Relaxed structures: MgZnO2

The Mg and Zn atoms of MgZnO2 were arranged in different patterns on the sites that they share. All patterns used one cell of 16 atoms with 8 of these sites, and the atoms and the lattice relaxed.

MgZnO2 (Pmc21), relaxed in PBE:
{"group": "Pmc2_1", "cell": {"a": 3.303, "b": 5.673, "c": 5.23}, "sites": [["Mg", "2a", 0, 0.3289, 0.0052], ["O", "2a", 0, 0.3371, 0.6231], ["O", "2b", 0.5, 0.1679, 0.1206], ["Zn", "2b", 0.5, 0.1675, 0.5054]]}

MgZnO2 (Cm), relaxed in PBE:
{"group": "Cm", "cell": {"a": 10.455, "b": 6.582, "c": 7.725, "beta": 132.46}, "sites": [["Mg", "2a", 0.1694, 0.5, 0.8332], ["Mg", "2a", 0.2557, 0, 0.5031], ["Mg", "4b", 0.0032, 0.2534, 0], ["O", "2a", 0.0603, 0.5, 0.5007], ["O", "2a", 0.0633, 0, 0.5006], ["O", "2a", 0.4761, 0.5, 0.8368], ["O", "2a", 0.4794, 0, 0.8337], ["O", "4b", 0.2261, 0.2484, 0.3324], ["O", "4b", 0.3109, 0.2512, 0.998], ["Zn", "2a", 0.1674, 0, 0.8341], ["Zn", "2a", 0.2534, 0.5, 0.4994], ["Zn", "4b", 0.4183, 0.2506, 0.3321]]}

MgZnO2 (Pmn21), relaxed in PBE:
{"group": "Pmn2_1", "cell": {"a": 3.3, "b": 5.669, "c": 5.241}, "sites": [["Mg", "2a", 0, 0.0835, 0.0029], ["O", "2a", 0, 0.0776, 0.6221], ["O", "2a", 0, 0.4166, 0.1222], ["Zn", "2a", 0, 0.4135, 0.5072]]}
